TiW2Al (P4/mmm)

The starting structure is that of TiCo2Al (P4/mmm), with Co replaced by W.

The geometry is from PBE (GPAW, 550 eV cutoff) under symmetry constraints. Values from the machine-learned potential PET-OMat-S follow a separate relaxation.

Computing times, on virtual CPUs of a shared server
Method | k-points | One run
PBE (GPAW) | 12×12×7 | 54 s on 2 CPUs
r2SCAN+rVV10 (VASP) | 12×12×7 | not given
PET-OMat-S | n/a | under 1 s on 1 CPU
One run is the wall time to compute the 4-atom cell from scratch, at fixed geometry with those k-points, plus any analysis of its bands, orbitals and charges, which differs between methods.

The plasma energy is the unscreened one, from the bands' slopes on the Fermi surface, which was sampled on a fine grid of its own, and not on the k-mesh. It is not the plasmon's energy, which is shifted by transitions between bands. Among metals that have been measured, Drude fits to optical data mostly come within 10% of such values for simple and noble metals. They are up to about 40% lower for transition metals and their compounds, and lower still for strongly correlated ones. The mean over directions is a root mean square, and can be far from the value in any one direction: here the values in the basal plane and along c differ by a factor of up to 1.9. Spin-orbit coupling can matter with W: in tests on metals with 5d elements, it lowered the plasma energy by 5% typically and 17% at most. The product ρλ of resistivity and mean free path follows from the Fermi surface alone, which was sampled on a fine grid of its own, and not on the k-mesh. It assumes one mean free path λ for all electrons, and gives neither ρ nor λ by itself. The smaller it is, the less resistivity a thin film's or wire's surfaces add. As a guide to real films it is rough: among metals that have been measured, fits to resistivity against thickness match it for some, and are larger for most, at times tenfold. The mean over directions is a harmonic one, and can be far from the value in any one direction: here the values in the basal plane and along c differ by a factor of up to 2.9. Spin-orbit coupling can matter with W: in tests on W and Pt, it raised ρλ by 10 to 25%.

The crystal is tetragonal (P4/mmm). Its primitive cell in extended XYZ format, in Å:
4
Lattice="3.3334 0 0 0 3.3334 0 0 0 5.7351" pbc="T T T"
Al 0 0 0
Ti 0 0 2.868
W 1.667 1.667 1.302
W 1.667 1.667 4.433

At 0 K, PET-OMat-S finds no imaginary vibration in a supercell of 16 atoms. In PBE it is unstable against its elements.

Property | Method and value
Formation energy (eV/atom) | PBE gives 0.051, PET-OMat-S gives 0.042
Volume per atom (Å³) | PBE gives 15.93, PET-OMat-S gives 15.91
Drude plasma energy (mean over directions), in eV | PBE gives 4.85
Resistivity times mean free path, ρλ (mean over directions), in 10⁻¹⁶ Ω m² | PBE gives 10.0

It has no band gap in PBE, and the states at the Fermi level are mainly W d and Ti d. The force field EAM has no result, as it relaxes the crystal to another structure.